V4Co5RhPt2 (Cm)

V4Co5RhPt2 was built from V2Rh3Pt (Cmmm) by replacing 83.3% of the Rh by Co in an ordered pattern.

The geometry is from r2SCAN (VASP, 500 eV cutoff) under symmetry constraints. Values from PBEsol (VASP), the machine-learned potential MACE-MPA-0 and optPBE-vdW (VASP) follow a separate relaxation.

Computing times, on virtual CPUs of a shared Intel Xeon server
Method | k-points | One run
r2SCAN (VASP) | 6×6×6 | 5 min on 12 CPUs
PBEsol (VASP) | 6×6×6 | 2.9 min on 4 CPUs
optPBE-vdW (VASP) | 6×6×6 | 3.2 min on 6 CPUs
MACE-MPA-0 | n/a | under 1 s on 1 CPU
One run is the wall time to compute the 12-atom cell from scratch, at fixed geometry with those k-points, plus any analysis of its bands, orbitals and charges, which differs between methods.

The properties listed below are for a state with no moment on Co. optPBE-vdW is a nonlocal van der Waals functional whose exchange was fitted to molecular dimers. The density of states is a broadened average over interpolated bands, and can be 20% or more from the value at the Fermi level itself.

data_V4Co5RhPt2
_symmetry_space_group_name_H-M 'Cm'
_symmetry_Int_Tables_number 8
_cell_length_a 7.339
_cell_length_b 7.138
_cell_length_c 5.86
_cell_angle_alpha 90
_cell_angle_beta 108.21
_cell_angle_gamma 90
loop_
_atom_site_label
_atom_site_fract_x
_atom_site_fract_y
_atom_site_fract_z
V1 0.4176 0.2483 0.6705
V2 0.0813 0.2387 0.3262
Co1 0.9992 0 0.998
Co2 0.5025 0 0.0067
Co3 0.8383 0 0.3339
Co4 0.3292 0 0.3386
Co5 0.1652 0 0.6628
Rh1 0.6648 0 0.6568
Pt1 0.2514 0.2458 0.0049

Method | Formation energy (eV/atom) | Volume per atom (Å³) | Bulk modulus (GPa) | Density of states within 0.4 eV of E_F (states/eV per atom)
r2SCAN | −0.177 | 12.15 | n/a | 0.99
PBEsol | −0.283 | 11.96 | n/a | 1.07
MACE-MPA-0 | −0.246 | 12.61 | 209 | n/a
optPBE-vdW | −0.262 | 12.51 | n/a | 1.15

It has no band gap in r2SCAN, and the states at the Fermi level are mainly Co d and V d.

At 0 K, MACE-MPA-0 finds no imaginary vibration in a supercell of 48 atoms. Its r2SCAN energy of mixing from V2Rh3Pt and V2Co3Pt in the Cmmm structure is +8 meV/atom.